Relaxed structures: TaMo2Si6

Films of TaMo2Si6 with (100) faces were cut to different thicknesses. Each has the bulk's composition, and bare surfaces. Indices refer to the conventional cell of the ordered crystal (C2/m). On the tetragonal axes of the simpler crystal in which Mo and Ta aren't told apart, (100) is of the type {112}. The in-plane lattice was held at the bulk's, and all atoms relaxed.

The (100) surface of TaMo2Si6 (C2/m), 5.9 Å film, relaxed in r2SCAN (VASP):
9
Lattice="4.5651 0 0 0 4.5721 0 0 0 18.2765" pbc="T T F"
Si 0 1.748 6.381
Mo 2.283 2.269 7.322
Si 0 3.509 7.854
Si 2.283 0.005 8.438
Ta 0 1.179 9.138
Si 2.283 2.354 9.839
Si 0 3.421 10.422
Mo 2.283 0.09 10.955
Si 0 0.61 11.895

The (100) surface of TaMo2Si6 (C2/m), 5.9 Å film, relaxed in PBEsol (VASP):
9
Lattice="4.5484 0 0 0 4.5696 0 0 0 18.2765" pbc="T T F"
Si 0 1.69 6.409
Mo 2.274 2.261 7.328
Si 0 3.501 7.845
Si 2.274 0.002 8.432
Ta 0 1.179 9.138
Si 2.274 2.356 9.845
Si 0 3.426 10.432
Mo 2.274 0.097 10.948
Si 0 0.667 11.868

The (100) surface of TaMo2Si6 (C2/m), 17.8 Å film, relaxed in r2SCAN (VASP):
27
Lattice="4.5651 0 0 0 4.5721 0 0 0 30.1112" pbc="T T F"
Si 0 1.698 6.391
Mo 2.283 2.273 7.275
Si 0 3.509 7.831
Si 2.283 0.009 8.411
Ta 0 1.194 9.116
Si 2.283 2.342 9.794
Si 0 3.471 10.458
Mo 2.283 0.068 11.083
Si 0 1.193 11.764
Si 2.283 2.357 12.421
Mo 0 3.494 13.068
Si 2.283 0.071 13.72
Si 0 1.217 14.396
Ta 2.283 2.358 15.056
Si 0 3.5 15.715
Si 2.283 0.074 16.391
Mo 0 1.223 17.043
Si 2.283 2.36 17.69
Si 0 3.524 18.347
Mo 2.283 0.077 19.029
Si 0 1.246 19.654
Si 2.283 2.375 20.318
Ta 0 3.523 20.995
Si 2.283 0.136 21.7
Si 0 1.208 22.28
Mo 2.283 2.444 22.836
Si 0 3.019 23.721

The (100) surface of TaMo2Si6 (C2/m), 17.8 Å film, relaxed in PBEsol (VASP):
27
Lattice="4.5484 0 0 0 4.5696 0 0 0 30.1112" pbc="T T F"
Si 0 1.602 6.436
Mo 2.274 2.236 7.292
Si 0 3.477 7.825
Si 2.274 4.551 8.417
Ta 0 1.17 9.135
Si 2.274 2.319 9.805
Si 0 3.452 10.464
Mo 2.274 0.051 11.095
Si 0 1.178 11.775
Si 2.274 2.344 12.424
Mo 0 3.482 13.077
Si 2.274 0.066 13.721
Si 0 1.211 14.398
Ta 2.274 2.357 15.056
Si 0 3.504 15.713
Si 2.274 0.078 16.39
Mo 0 1.232 17.035
Si 2.274 2.37 17.688
Si 0 3.536 18.336
Mo 2.274 0.094 19.016
Si 0 1.262 19.647
Si 2.274 2.395 20.306
Ta 0 3.545 20.976
Si 2.274 0.163 21.695
Si 0 1.237 22.286
Mo 2.274 2.478 22.819
Si 0 3.113 23.676
